Relaxed structures: TiRu4Ge3

In TiRu4Ge3, every Ru atom was replaced by Co, Mo, Pd or Ir. Each began in the structure of TiRu4Ge3, and the atoms and the lattice relaxed within its symmetry.

TiRu4Ge3 (I4/mmm), relaxed in PBEsol (our DFT code):
{"group": "I4/mmm", "cell": {"a": 4.247, "c": 12.015}, "sites": [["Ge", "2b", 0, 0, 0.5], ["Ge", "4e", 0, 0, 0.2475], ["Ru", "8g", 0, 0.5, 0.1269], ["Ti", "2a", 0, 0, 0]]}

TiRu4Ge3 (I4/mmm), relaxed in BEEF-vdW (VASP):
{"group": "I4/mmm", "cell": {"a": 4.306, "c": 12.181}, "sites": [["Ge", "2b", 0, 0, 0.5], ["Ge", "4e", 0, 0, 0.2473], ["Ru", "8g", 0, 0.5, 0.1268], ["Ti", "2a", 0, 0, 0]]}

TiRu4Ge3 (I4/mmm), relaxed in HISS (our DFT code):
{"group": "I4/mmm", "cell": {"a": 4.223, "c": 11.932}, "sites": [["Ge", "2b", 0, 0, 0.5], ["Ge", "4e", 0, 0, 0.2472], ["Ru", "8g", 0, 0.5, 0.127], ["Ti", "2a", 0, 0, 0]]}

TiRu4Ge3 (I4/mmm), relaxed in HSE06 (our DFT code):
{"group": "I4/mmm", "cell": {"a": 4.243, "c": 11.998}, "sites": [["Ge", "2b", 0, 0, 0.5], ["Ge", "4e", 0, 0, 0.2473], ["Ru", "8g", 0, 0.5, 0.127], ["Ti", "2a", 0, 0, 0]]}

TiRu4Ge3 (I4/mmm), relaxed in rev-vdW-DF2 (CP2K):
{"group": "I4/mmm", "cell": {"a": 4.309, "c": 12.186}, "sites": [["Ge", "2b", 0, 0, 0.5], ["Ge", "4e", 0, 0, 0.2471], ["Ru", "8g", 0, 0.5, 0.1263], ["Ti", "2a", 0, 0, 0]]}

TiCo4Ge3 (I4/mmm), spin-polarized, relaxed in BEEF-vdW (VASP):
{"group": "I4/mmm", "cell": {"a": 4.153, "c": 11.672}, "sites": [["Co", "8g", 0, 0.5, 0.1252], ["Ge", "2b", 0, 0, 0.5], ["Ge", "4e", 0, 0, 0.244], ["Ti", "2a", 0, 0, 0]]}

TiMo4Ge3 (I4/mmm), relaxed in PBEsol (our DFT code):
{"group": "I4/mmm", "cell": {"a": 4.508, "c": 11.743}, "sites": [["Ge", "2b", 0, 0, 0.5], ["Ge", "4e", 0, 0, 0.2439], ["Mo", "8g", 0, 0.5, 0.1358], ["Ti", "2a", 0, 0, 0]]}

TiMo4Ge3 (I4/mmm), relaxed in BEEF-vdW (VASP):
{"group": "I4/mmm", "cell": {"a": 4.575, "c": 11.857}, "sites": [["Ge", "2b", 0, 0, 0.5], ["Ge", "4e", 0, 0, 0.2438], ["Mo", "8g", 0, 0.5, 0.1364], ["Ti", "2a", 0, 0, 0]]}

TiMo4Ge3 (I4/mmm), relaxed in HSE06 (our DFT code):
{"group": "I4/mmm", "cell": {"a": 4.577, "c": 11.524}, "sites": [["Ge", "2b", 0, 0, 0.5], ["Ge", "4e", 0, 0, 0.2428], ["Mo", "8g", 0, 0.5, 0.1385], ["Ti", "2a", 0, 0, 0]]}

TiPd4Ge3 (I4/mmm), unstable to distortion according to a learned potential, relaxed in PBEsol (our DFT code):
{"group": "I4/mmm", "cell": {"a": 4.5, "c": 11.909}, "sites": [["Ge", "2b", 0, 0, 0.5], ["Ge", "4e", 0, 0, 0.2438], ["Pd", "8g", 0, 0.5, 0.1184], ["Ti", "2a", 0, 0, 0]]}

TiPd4Ge3 (I4/mmm), unstable to distortion according to a learned potential, relaxed in BEEF-vdW (VASP):
{"group": "I4/mmm", "cell": {"a": 4.565, "c": 12.355}, "sites": [["Ge", "2b", 0, 0, 0.5], ["Ge", "4e", 0, 0, 0.2442], ["Pd", "8g", 0, 0.5, 0.1175], ["Ti", "2a", 0, 0, 0]]}

TiPd4Ge3 (I4/mmm), unstable to distortion according to a learned potential, relaxed in HSE06 (our DFT code):
{"group": "I4/mmm", "cell": {"a": 4.498, "c": 12.093}, "sites": [["Ge", "2b", 0, 0, 0.5], ["Ge", "4e", 0, 0, 0.2449], ["Pd", "8g", 0, 0.5, 0.1172], ["Ti", "2a", 0, 0, 0]]}

TiIr4Ge3 (I4/mmm), unstable to distortion according to a learned potential, relaxed in PBEsol (our DFT code):
{"group": "I4/mmm", "cell": {"a": 4.503, "c": 11.413}, "sites": [["Ge", "2b", 0, 0, 0.5], ["Ge", "4e", 0, 0, 0.2469], ["Ir", "8g", 0, 0.5, 0.1239], ["Ti", "2a", 0, 0, 0]]}

TiIr4Ge3 (I4/mmm), unstable to distortion according to a learned potential, relaxed in BEEF-vdW (VASP):
{"group": "I4/mmm", "cell": {"a": 4.563, "c": 11.605}, "sites": [["Ge", "2b", 0, 0, 0.5], ["Ge", "4e", 0, 0, 0.247], ["Ir", "8g", 0, 0.5, 0.1235], ["Ti", "2a", 0, 0, 0]]}

TiIr4Ge3 (I4/mmm), unstable to distortion according to a learned potential, relaxed in HISS (our DFT code):
{"group": "I4/mmm", "cell": {"a": 4.478, "c": 11.359}, "sites": [["Ge", "2b", 0, 0, 0.5], ["Ge", "4e", 0, 0, 0.2485], ["Ir", "8g", 0, 0.5, 0.1252], ["Ti", "2a", 0, 0, 0]]}

TiIr4Ge3 (I4/mmm), unstable to distortion according to a learned potential, relaxed in HSE06 (our DFT code):
{"group": "I4/mmm", "cell": {"a": 4.501, "c": 11.408}, "sites": [["Ge", "2b", 0, 0, 0.5], ["Ge", "4e", 0, 0, 0.2483], ["Ir", "8g", 0, 0.5, 0.1248], ["Ti", "2a", 0, 0, 0]]}

TiIr4Ge3 (I4/mmm), unstable to distortion according to a learned potential, relaxed in rev-vdW-DF2 (CP2K):
{"group": "I4/mmm", "cell": {"a": 4.556, "c": 11.58}, "sites": [["Ge", "2b", 0, 0, 0.5], ["Ge", "4e", 0, 0, 0.2465], ["Ir", "8g", 0, 0.5, 0.1229], ["Ti", "2a", 0, 0, 0]]}

TiMo4Ge3 (I4/mmm), held on the lattice of TiRu4Ge3, relaxed in r2SCAN (our DFT code):
{"group": "I4/mmm", "cell": {"a": 4.262, "c": 12.06}, "sites": [["Ge", "2b", 0, 0, 0.5], ["Ge", "4e", 0, 0, 0.2451], ["Mo", "8g", 0, 0.5, 0.1326], ["Ti", "2a", 0, 0, 0]]}

TiMo4Ge3 (I4/mmm), held on the lattice of TiRu4Ge3, relaxed in PBEsol (our DFT code):
{"group": "I4/mmm", "cell": {"a": 4.247, "c": 12.015}, "sites": [["Ge", "2b", 0, 0, 0.5], ["Ge", "4e", 0, 0, 0.2456], ["Mo", "8g", 0, 0.5, 0.1321], ["Ti", "2a", 0, 0, 0]]}

TiMo4Ge3 (I4/mmm), held on the lattice of TiRu4Ge3, relaxed in BEEF-vdW (VASP):
{"group": "I4/mmm", "cell": {"a": 4.306, "c": 12.181}, "sites": [["Ge", "2b", 0, 0, 0.5], ["Ge", "4e", 0, 0, 0.2455], ["Mo", "8g", 0, 0.5, 0.1323], ["Ti", "2a", 0, 0, 0]]}

TiMo4Ge3 (I4/mmm), held on the lattice of TiRu4Ge3, relaxed in HSE06 (our DFT code):
{"group": "I4/mmm", "cell": {"a": 4.243, "c": 11.998}, "sites": [["Ge", "2b", 0, 0, 0.5], ["Ge", "4e", 0, 0, 0.2449], ["Mo", "8g", 0, 0.5, 0.1334], ["Ti", "2a", 0, 0, 0]]}
